Relaxed structures: MoSSe

In a sheet of MoSSe, every Mo atom was replaced by Ti or Ge. Each began in the structure of MoSSe, and the atoms and the in-plane lattice relaxed within its symmetry.

A sheet of MoSSe, unstable to distortion according to a learned potential, relaxed in r2SCAN (VASP):
3
Lattice="3.2484 0 0 -1.6242 2.8132 0 0 0 16.0388" pbc="T T F"
S 0 0 6.402
Mo 1.624 0.938 7.918
Se 0 1.875 9.66

A sheet of TiSSe, relaxed in PBEsol (VASP):
3
Lattice="3.4083 0 0 -1.7041 2.9517 0 0 0 16.2755" pbc="T T F"
S 0 0 6.659
Ti 1.704 0.984 8.006
Se 0 1.968 9.633

A sheet of TiSSe, relaxed in PBE (GPAW):
3
Lattice="3.4712 0 0 -1.7356 3.0062 0 0 0 16.2755" pbc="T T F"
S 0 0 6.66
Ti 1.736 1.002 8.004
Se 0 2.004 9.634

A sheet of TiSSe, relaxed in r2SCAN (VASP):
3
Lattice="3.4895 0 0 -1.7447 3.022 0 0 0 16.2755" pbc="T T F"
S 0 0 6.684
Ti 1.745 1.007 8.011
Se 0 2.015 9.603

A sheet of TiSSe, held on the lattice of MoSSe, relaxed in PBEsol (VASP):
3
Lattice="3.156 0 0 -1.578 2.7331 0 0 0 16.0388" pbc="T T F"
S 0 0 6.435
Ti 1.578 0.911 7.903
Se 0 1.822 9.642

A sheet of TiSSe, held on the lattice of MoSSe, relaxed in PBE (GPAW):
3
Lattice="3.2236 0 0 -1.6118 2.7917 0 0 0 16.0388" pbc="T T F"
S 0 0 6.44
Ti 1.612 0.931 7.902
Se 0 1.861 9.638

A sheet of TiSSe, held on the lattice of MoSSe, relaxed in r2SCAN (VASP):
3
Lattice="3.2524 0 0 -1.6262 2.8167 0 0 0 16.0388" pbc="T T F"
S 0 0 6.476
Ti 1.626 0.939 7.908
Se 0 1.878 9.596
